Relaxed structures: Pt3Al7

The amount of Ge in Pt3Al7 was varied, by putting it in place of one Al atom (4-fold site) in cells of 40 and 20 atoms. In each cell the atoms and the lattice relaxed.

Ge substituting for Al (4-fold site) in Pt3Al7 (Im-3m), 3.57% Ge, relaxed in LDA (VASP):
{"group": "P-4m2", "cell": {"a": 8.69, "c": 8.674}, "sites": [["Al", "1a", 0, 0, 0], ["Al", "1b", 0.5, 0.5, 0], ["Al", "1d", 0, 0, 0.5], ["Al", "4j", 0, 0.2499, 0.7506], ["Al", "4k", 0.2488, 0.5, 0.7538], ["Al", "8l", 0.1611, 0.3376, 0.4126], ["Al", "8l", 0.1618, 0.3378, 0.0887], ["Ge", "1c", 0.5, 0.5, 0.5], ["Pt", "2g", 0, 0.5, 0.5919], ["Pt", "2g", 0, 0.5, 0.9107], ["Pt", "4j", 0, 0.1588, 0.25], ["Pt", "4k", 0.3404, 0.5, 0.2499]]}

Ge substituting for Al (4-fold site) in Pt3Al7 (Im-3m), 7.14% Ge, relaxed in LDA (VASP):
{"group": "I-4m2", "cell": {"a": 8.696, "c": 8.679}, "sites": [["Al", "2d", 0, 0.5, 0.75], ["Al", "8i", 0, 0.2488, 0.5032], ["Al", "16j", 0.1611, 0.162, 0.8383], ["Ge", "2c", 0, 0.5, 0.25], ["Pt", "4e", 0, 0, 0.3405], ["Pt", "8i", 0, 0.3408, 0.9997]]}
